Relaxed structures: Hf2RuZn

Films of Hf2RuZn with (110) faces were cut to different thicknesses. Each has the bulk's composition, and bare surfaces. The in-plane lattice was held at the bulk's, and all atoms relaxed.

The (110) surface of Hf2RuZn (P4/mmm), 6.8 Å film, relaxed in r2SCAN:
12
Lattice="6.638 0 0 0 4.5672 0 0 0 17.5401" pbc="T T F"
Hf 1.499 2.284 6.447
Hf 5.139 2.284 6.447
Zn 3.319 0 6.51
Ru 0 0 6.641
Hf 1.587 0 8.77
Hf 5.051 0 8.77
Ru 0 2.284 8.77
Zn 3.319 2.284 8.77
Ru 0 0 10.899
Zn 3.319 0 11.03
Hf 1.499 2.284 11.093
Hf 5.139 2.284 11.093

The (110) surface of Hf2RuZn (P4/mmm), 6.8 Å film, relaxed in PBEsol:
12
Lattice="6.5921 0 0 0 4.5399 0 0 0 17.5401" pbc="T T F"
Zn 3.296 0 6.512
Hf 1.492 2.27 6.473
Hf 5.101 2.27 6.473
Ru 0 0 6.654
Hf 1.586 0 8.77
Hf 5.006 0 8.77
Ru 0 2.27 8.77
Zn 3.296 2.27 8.77
Ru 0 0 10.886
Zn 3.296 0 11.028
Hf 1.492 2.27 11.067
Hf 5.101 2.27 11.067

The (110) surface of Hf2RuZn (P4/mmm), 6.8 Å film, relaxed in r2SCAN+SOC:
12
Lattice="6.6231 0 0 0 4.5687 0 0 0 17.5401" pbc="T T F"
Hf 1.502 2.284 6.447
Hf 5.121 2.284 6.447
Zn 3.312 0 6.499
Ru 0 0 6.641
Hf 1.586 0 8.77
Hf 5.037 0 8.77
Ru 0 2.284 8.77
Zn 3.312 2.284 8.77
Ru 0 0 10.899
Zn 3.312 0 11.041
Hf 1.502 2.284 11.093
Hf 5.121 2.284 11.093

The (110) surface of Hf2RuZn (P4/mmm), 9.1 Å film, relaxed in r2SCAN:
16
Lattice="6.638 0 0 0 4.5672 0 0 0 19.8102" pbc="T T F"
Hf 1.495 2.284 6.431
Hf 5.143 2.284 6.431
Zn 3.319 0 6.477
Ru 0 0 6.655
Hf 1.61 0 8.745
Hf 5.028 0 8.745
Zn 3.319 2.284 8.721
Ru 0 2.284 8.764
Ru 0 0 11.046
Zn 3.319 0 11.089
Hf 1.61 2.284 11.065
Hf 5.028 2.284 11.065
Ru 0 2.284 13.156
Zn 3.319 2.284 13.333
Hf 1.495 0 13.379
Hf 5.143 0 13.379

The (110) surface of Hf2RuZn (P4/mmm), 9.1 Å film, relaxed in PBEsol:
16
Lattice="6.5921 0 0 0 4.5399 0 0 0 19.8102" pbc="T T F"
Zn 3.296 0 6.501
Hf 1.485 2.27 6.467
Hf 5.107 2.27 6.467
Ru 0 0 6.672
Zn 3.296 2.27 8.723
Hf 1.602 0 8.758
Hf 4.99 0 8.758
Ru 0 2.27 8.774
Ru 0 0 11.036
Zn 3.296 0 11.088
Hf 1.602 2.27 11.053
Hf 4.99 2.27 11.053
Ru 0 2.27 13.139
Hf 1.485 0 13.343
Hf 5.107 0 13.343
Zn 3.296 2.27 13.309

The (110) surface of Hf2RuZn (P4/mmm), 9.1 Å film, relaxed in r2SCAN+SOC:
16
Lattice="6.6231 0 0 0 4.5687 0 0 0 19.8102" pbc="T T F"
Hf 1.496 2.284 6.431
Hf 5.127 2.284 6.431
Zn 3.312 0 6.469
Ru 0 0 6.653
Hf 1.607 0 8.744
Hf 5.016 0 8.744
Zn 3.312 2.284 8.721
Ru 0 2.284 8.765
Ru 0 0 11.046
Zn 3.312 0 11.089
Hf 1.607 2.284 11.066
Hf 5.016 2.284 11.066
Ru 0 2.284 13.157
Zn 3.312 2.284 13.341
Hf 1.496 0 13.38
Hf 5.127 0 13.38

The (110) surface of Hf2RuZn (P4/mmm), 11.4 Å film, relaxed in r2SCAN:
20
Lattice="6.638 0 0 0 4.5672 0 0 0 22.0803" pbc="T T F"
Hf 1.49 2.284 6.425
Hf 5.148 2.284 6.425
Zn 3.319 0 6.476
Ru 0 0 6.638
Hf 1.604 0 8.735
Hf 5.034 0 8.735
Zn 3.319 2.284 8.703
Ru 0 2.284 8.769
Ru 0 0 11.04
Zn 3.319 0 11.04
Hf 1.625 2.284 11.04
Hf 5.013 2.284 11.04
Hf 1.604 0 13.345
Hf 5.034 0 13.345
Ru 0 2.284 13.311
Zn 3.319 2.284 13.377
Ru 0 0 15.442
Zn 3.319 0 15.604
Hf 1.49 2.284 15.656
Hf 5.148 2.284 15.656

The (110) surface of Hf2RuZn (P4/mmm), 11.4 Å film, relaxed in PBEsol:
20
Lattice="6.5921 0 0 0 4.5399 0 0 0 22.0803" pbc="T T F"
Zn 3.296 0 6.509
Hf 1.482 2.27 6.471
Hf 5.11 2.27 6.471
Ru 0 0 6.663
Zn 3.296 2.27 8.723
Hf 1.596 0 8.754
Hf 4.996 0 8.754
Ru 0 2.27 8.783
Ru 0 0 11.04
Zn 3.296 0 11.04
Hf 1.612 2.27 11.04
Hf 4.98 2.27 11.04
Hf 1.596 0 13.326
Hf 4.996 0 13.326
Ru 0 2.27 13.297
Zn 3.296 2.27 13.358
Ru 0 0 15.417
Zn 3.296 0 15.572
Hf 1.482 2.27 15.609
Hf 5.11 2.27 15.609

The (110) surface of Hf2RuZn (P4/mmm), 11.4 Å film, relaxed in r2SCAN+SOC:
20
Lattice="6.6231 0 0 0 4.5687 0 0 0 22.0803" pbc="T T F"
Hf 1.491 2.284 6.422
Hf 5.132 2.284 6.422
Zn 3.312 0 6.466
Ru 0 0 6.637
Hf 1.602 0 8.733
Hf 5.022 0 8.733
Zn 3.312 2.284 8.702
Ru 0 2.284 8.77
Ru 0 0 11.04
Zn 3.312 0 11.04
Hf 1.622 2.284 11.04
Hf 5.001 2.284 11.04
Hf 1.602 0 13.347
Hf 5.022 0 13.347
Ru 0 2.284 13.31
Zn 3.312 2.284 13.378
Ru 0 0 15.443
Zn 3.312 0 15.614
Hf 1.491 2.284 15.658
Hf 5.132 2.284 15.658

The (110) surface of Hf2RuZn (P4/mmm), 13.6 Å film, relaxed in r2SCAN:
24
Lattice="6.638 0 0 0 4.5672 0 0 0 24.3504" pbc="T T F"
Hf 1.491 2.284 6.412
Hf 5.147 2.284 6.412
Zn 3.319 0 6.461
Ru 0 0 6.628
Hf 1.605 0 8.723
Hf 5.033 0 8.723
Zn 3.319 2.284 8.69
Ru 0 2.284 8.759
Ru 0 0 11.049
Zn 3.319 0 11.029
Hf 1.619 2.284 11.026
Hf 5.019 2.284 11.026
Hf 1.619 0 13.325
Hf 5.019 0 13.325
Ru 0 2.284 13.302
Zn 3.319 2.284 13.322
Ru 0 0 15.591
Hf 1.605 2.284 15.627
Hf 5.033 2.284 15.627
Zn 3.319 0 15.66
Ru 0 2.284 17.723
Hf 1.491 0 17.939
Hf 5.147 0 17.939
Zn 3.319 2.284 17.889

The (110) surface of Hf2RuZn (P4/mmm), 13.6 Å film, relaxed in PBEsol:
24
Lattice="6.5921 0 0 0 4.5399 0 0 0 24.3504" pbc="T T F"
Zn 3.296 0 6.503
Hf 1.483 2.27 6.465
Hf 5.109 2.27 6.465
Ru 0 0 6.658
Zn 3.296 2.27 8.719
Hf 1.597 0 8.751
Hf 4.995 0 8.751
Ru 0 2.27 8.776
Zn 3.296 0 11.041
Hf 1.605 2.27 11.035
Hf 4.987 2.27 11.035
Ru 0 0 11.052
Hf 1.605 0 13.316
Hf 4.987 0 13.316
Ru 0 2.27 13.298
Zn 3.296 2.27 13.309
Ru 0 0 15.574
Zn 3.296 0 15.632
Hf 1.597 2.27 15.599
Hf 4.995 2.27 15.599
Ru 0 2.27 17.692
Zn 3.296 2.27 17.848
Hf 1.483 0 17.886
Hf 5.109 0 17.886

The (110) surface of Hf2RuZn (P4/mmm), 13.6 Å film, relaxed in r2SCAN+SOC:
24
Lattice="6.6231 0 0 0 4.5687 0 0 0 24.3504" pbc="T T F"
Hf 1.491 2.284 6.409
Hf 5.132 2.284 6.409
Zn 3.312 0 6.453
Ru 0 0 6.627
Hf 1.603 0 8.722
Hf 5.02 0 8.722
Zn 3.312 2.284 8.69
Ru 0 2.284 8.76
Ru 0 0 11.049
Zn 3.312 0 11.028
Hf 1.616 2.284 11.026
Hf 5.007 2.284 11.026
Hf 1.616 0 13.324
Hf 5.007 0 13.324
Ru 0 2.284 13.301
Zn 3.312 2.284 13.323
Ru 0 0 15.59
Hf 1.603 2.284 15.628
Hf 5.02 2.284 15.628
Zn 3.312 0 15.661
Ru 0 2.284 17.723
Hf 1.491 0 17.941
Hf 5.132 0 17.941
Zn 3.312 2.284 17.897
